HfSnTe4 (Cmc21)

The starting structure is a calculated one from the Alexandria database (agm002189219).

How was it computed?
r2SCAN+rVV10: meta-GGA DFT (VASP), gave the structure
HSE06: hybrid DFT (VASP), at the r2SCAN+rVV10 geometry
rev-vdW-DF2: plane-wave DFT (VASP), relaxed for itself
BEEF-vdW: plane-wave DFT (VASP), at the r2SCAN+rVV10 geometry

Computing times, on virtual CPUs of a shared Intel Xeon server
Method | k-points | One run
r2SCAN+rVV10 (VASP) | 8×8×3 | 4.4 min on 16 CPUs
rev-vdW-DF2 (VASP) | 8×8×3 | 3.8 min on 12 CPUs
BEEF-vdW (VASP) | 8×8×3 | 4.6 min on 4 CPUs
HSE06 (VASP) | 4×4×2 | 21 min on 16 CPUs
One run is the wall time to compute the 12-atom cell from scratch, at fixed geometry with those k-points, plus any analysis of its bands, orbitals and charges, which differs between methods.

Spin-orbit coupling is left out of the properties listed below, though the crystal holds Te. BEEF-vdW is a GGA with nonlocal correlation for dispersion forces, fitted with surface chemistry in mind. BEEF-vdW typically makes a semiconductor's gap 0.9 eV too narrow.

What does the calculation predict?
Property | r2SCAN+rVV10 | HSE06 | rev-vdW-DF2 | BEEF-vdW
Band gap (eV) | 0.35 | 0.62 | 0.07 | 0.20
Formation energy (eV/atom) | −0.565 | n/a | −0.477 | n/a
Volume per atom (Å³) | 31.82 | n/a | 31.38 | n/a

In r2SCAN+rVV10 the gap is nearly direct; the valence edge is mainly Te p and Hf d; the conduction edge is mainly Hf d and Te p.

Where are the atoms?
Orthorhombic, Cmc21 (No. 36), with a = 4.060 Å, b = 16.429 Å, c = 11.447 Å
Sn 4a (0, 0.7243, 0.3121)
Te 4a (0, 0.1096, 0.2615), 4a (0, 0.2277, 0.5691), 4a (0, 0.3989, 0.3180), 4a (0, 0.5187, 0.0264)
Hf 4a (0, 0.1497, 0.0000)